Relaxed structures: MnFe2Si

A uniaxial stress strained MnFe2Si along [111]. Positive strain is tensile. The atoms and the rest of the lattice relaxed, so that the only stress is the imposed one.

MnFe2Si (Fm-3m), -2.4% uniaxial strain along [111], spin-polarized, relaxed in PBEsol (Quantum ESPRESSO):
{"group": "R-3m", "cell": {"a": 3.925, "c": 9.332}, "sites": [["Fe", "6c", 0, 0, 0.2508], ["Mn", "3a", 0, 0, 0], ["Si", "3b", 0, 0, 0.5]]}

MnFe2Si (Fm-3m), -1.2% uniaxial strain along [111], spin-polarized, relaxed in PBEsol (Quantum ESPRESSO):
{"group": "R-3m", "cell": {"a": 3.914, "c": 9.447}, "sites": [["Fe", "6c", 0, 0, 0.2504], ["Mn", "3a", 0, 0, 0], ["Si", "3b", 0, 0, 0.5]]}

MnFe2Si (Fm-3m), +1.2% uniaxial strain along [111], spin-polarized, relaxed in PBEsol (Quantum ESPRESSO):
{"group": "R-3m", "cell": {"a": 3.893, "c": 9.676}, "sites": [["Fe", "6c", 0, 0, 0.2496], ["Mn", "3a", 0, 0, 0], ["Si", "3b", 0, 0, 0.5]]}

MnFe2Si (Fm-3m), +2.4% uniaxial strain along [111], spin-polarized, relaxed in PBEsol (Quantum ESPRESSO):
{"group": "R-3m", "cell": {"a": 3.883, "c": 9.791}, "sites": [["Fe", "6c", 0, 0, 0.2491], ["Mn", "3a", 0, 0, 0], ["Si", "3b", 0, 0, 0.5]]}

MnFe2Si (Fm-3m), +2.4% uniaxial strain along [111], other dimensions held, spin-polarized, relaxed in PBEsol (Quantum ESPRESSO):
{"group": "R-3m", "cell": {"a": 3.903, "c": 9.791}, "sites": [["Fe", "6c", 0, 0, 0.2493], ["Mn", "3a", 0, 0, 0], ["Si", "3b", 0, 0, 0.5]]}
